Relaxed structures: CoAl

The outermost plane of Al on both faces of a (110) film of CoAl was replaced by Ti, Hf or Pt. The film has 10 atoms in its cell. They relaxed, at the in-plane lattice that an earlier step gave it.

A (110) film of CoAl, about 10 Å thick, relaxed in PBEsol (VASP):
10
Lattice="2.8298 0 0 0 4.002 0 0 0 20.9837" pbc="T T F"
Al 0 2.001 6.4
Co 1.415 0 6.591
Al 0 0 8.497
Co 1.415 2.001 8.508
Co 1.415 0 10.492
Al 0 2.001 10.492
Al 0 0 12.487
Co 1.415 2.001 12.476
Co 1.415 0 14.393
Al 0 2.001 14.584

A (110) film of CoAl, about 10 Å thick, with Ti for the outermost Al, relaxed in PBEsol (VASP):
10
Lattice="2.8298 0 0 0 4.002 0 0 0 21.2323" pbc="T T F"
Ti 0 2.001 6.483
Co 1.415 0 6.7
Al 0 0 8.625
Co 1.415 2.001 8.568
Co 1.415 0 10.616
Al 0 2.001 10.616
Al 0 0 12.608
Co 1.415 2.001 12.665
Co 1.415 0 14.533
Ti 0 2.001 14.749

A (110) film of CoAl, about 10 Å thick, with Hf for the outermost Al, relaxed in PBEsol (VASP):
10
Lattice="2.8298 0 0 0 4.002 0 0 0 21.2323" pbc="T T F"
Hf 0 2.001 6.285
Co 1.415 0 6.702
Al 0 0 8.626
Co 1.415 2.001 8.577
Co 1.415 0 10.616
Al 0 2.001 10.616
Al 0 0 12.606
Co 1.415 2.001 12.656
Co 1.415 0 14.531
Hf 0 2.001 14.947

A (110) film of CoAl, about 10 Å thick, with Pt for the outermost Al, spin-polarized, relaxed in PBEsol (VASP):
10
Lattice="2.8298 0 0 0 4.002 0 0 0 21.2323" pbc="T T F"
Pt 0 2.001 6.538
Co 1.415 0 6.582
Al 0 0 8.594
Co 1.415 2.001 8.631
Co 1.415 0 10.616
Al 0 2.001 10.616
Al 0 0 12.638
Co 1.415 2.001 12.601
Co 1.415 0 14.65
Pt 0 2.001 14.695
